Relaxed structures: AuAsTe

Films of AuAsTe were cut with (001) or (100) faces. Each has the bulk's composition, and bare surfaces. Indices refer to the conventional cell of the ordered crystal (C2/m). The in-plane lattice was held at the bulk's, and all atoms relaxed.

AuAsTe (C2/m), relaxed in r2SCAN (VASP):
{"group": "C2/m", "cell": {"a": 11.788, "b": 3.861, "c": 6.986, "beta": 104.06}, "sites": [["As", "4i", 0.1527, 0.5, 0.5875], ["Au", "4i", 0.1313, 0, 0.279], ["Te", "4i", 0.1032, 0, 0.8355]]}

AuAsTe (C2/m), relaxed in PBEsol (VASP):
{"group": "C2/m", "cell": {"a": 11.861, "b": 3.767, "c": 6.773, "beta": 104.68}, "sites": [["As", "4i", 0.156, 0.5, 0.5804], ["Au", "4i", 0.1279, 0, 0.2762], ["Te", "4i", 0.1041, 0, 0.8456]]}

The (001) surface of AuAsTe (C2/m), 13.1 Å film, relaxed in r2SCAN (VASP):
12
Lattice="6.2003 -0.065 0 -1.164 3.6821 0 0 0 24.0975" pbc="T T F"
Te 3.697 3.194 6.122
Au 1.094 0.346 7.01
As 3.353 1.06 7.754
As 0.168 2.078 9.172
Au 2.389 2.78 10.017
Te 4.85 3.558 10.813
Te 1.936 2.637 13.285
Au 4.397 3.415 14.081
As 1.581 0.5 14.926
As 4.597 1.453 16.344
Au 0.655 2.232 17.088
Te 3.088 3.001 17.976

The (001) surface of AuAsTe (C2/m), 13.1 Å film, relaxed in PBEsol (VASP):
12
Lattice="6.2217 -0.0085 0 -1.1353 3.5916 0 0 0 24.0975" pbc="T T F"
Te 3.616 3.118 6.436
Au 0.922 0.291 7.34
As 3.194 1.01 8.126
As 0.16 2.026 9.305
Au 2.352 2.719 10.248
Te 4.803 3.494 10.993
Te 2.062 2.627 13.105
Au 4.513 3.402 13.85
As 1.618 0.512 14.793
As 4.806 1.519 15.972
Au 0.857 2.246 16.758
Te 3.249 3.002 17.661

The (100) surface of AuAsTe (C2/m), 11.5 Å film, relaxed in r2SCAN (VASP):
12
Lattice="3.8617 0 0 0 6.9866 0 0 0 22.0891" pbc="T T F"
Te 0 5.131 5.868
As 1.931 3.529 6.848
Au 0 0.299 7.35
As 0 1.746 9.315
Au 1.931 3.886 9.29
Te 1.931 6.898 10.095
Te 1.931 3.938 11.994
As 0 2.103 12.774
Au 1.931 6.95 12.799
Au 0 3.55 14.739
As 1.931 0.32 15.241
Te 0 5.705 16.221

The (100) surface of AuAsTe (C2/m), 11.5 Å film, relaxed in PBEsol (VASP):
12
Lattice="3.7667 0 0 0 6.7729 0 0 0 22.0891" pbc="T T F"
Te 0 5 5.967
As 1.883 3.344 6.964
Au 0 0.449 7.364
As 0 1.868 9.363
Au 1.883 3.846 9.401
Te 1.883 6.641 9.986
Te 1.883 3.864 12.103
As 0 1.863 12.726
Au 1.883 6.659 12.688
Au 0 3.282 14.726
As 1.883 0.387 15.125
Te 0 5.505 16.122
